Computed properties of SbGa3N2P2 (P3m1)

SbGa3N2P2 was derived from InAl3N2P2 (P3m1; itself made from InGa3N4 by substitution) by replacing In by Sb, then replacing Al by Ga.

We optimised the atoms and lattice with plane-wave r2SCAN in VASP, keeping the symmetry. For comparison we relaxed it with PBEsol (VASP) and the machine-learned potential MACE-MPA-0.

Computing times, on virtual CPUs of a shared Intel Xeon server
Method | k-points | One run
r2SCAN (VASP) | 12×12×3 | 5.3 min on 1 CPU
PBEsol (VASP) | 12×12×3 | 1.8 min on 1 CPU
r2SCAN+D4 (VASP) | 12×12×3 | 9.3 min on 1 CPU
MS-B86bl (VASP) | 12×12×3 | 4.9 min on 1 CPU
HSE06 (VASP) | 12×12×4 | 61 min on 16 CPUs
MACE-MPA-0 | n/a | under 1 s on 1 CPU
One run is the wall time to compute the 8-atom cell from scratch, at fixed geometry with those k-points, plus any analysis of its bands, orbitals and charges, which differs between methods. HSE06 (VASP) takes its exact exchange from every second k-point along each axis.

A machine-learned potential finds that this structure, once disturbed, distorts and gains at least 140 meV per atom. The formation energy's elemental references include orthorhombic P. The density of states is a broadened average over interpolated bands, and can be 20% or more from the value at the Fermi level itself.

The crystal is trigonal (P3m1). Its primitive cell in extended XYZ format, in Å:
8
Lattice="3.303 0 0 -1.6515 2.8605 0 0 0 14.0311" pbc="T T T"
N 0 0 4.812
N 0 0 10.846
Ga 1.652 0.954 4.121
Ga 1.652 0.954 10.26
Ga 0 0 6.72
P 1.652 0.954 1.783
P 1.652 0.954 7.892
Sb 0 0 13.081

At 0 K, MACE-MPA-0 finds it unstable, with imaginary vibration in a supercell of 32 atoms (down to 297i cm⁻¹).

Property | r2SCAN | PBEsol | MACE-MPA-0
Formation energy (eV/atom) | −0.028 | −0.037 | 0.011
Volume per atom (Å³) | 16.57 | 16.10 | 16.65
Bulk modulus (GPa) | n/a | n/a | 73
Density of states at E_F (states/eV per atom) | 0.20 | 0.20 | n/a

It has no band gap in r2SCAN. It has none in HSE06 either.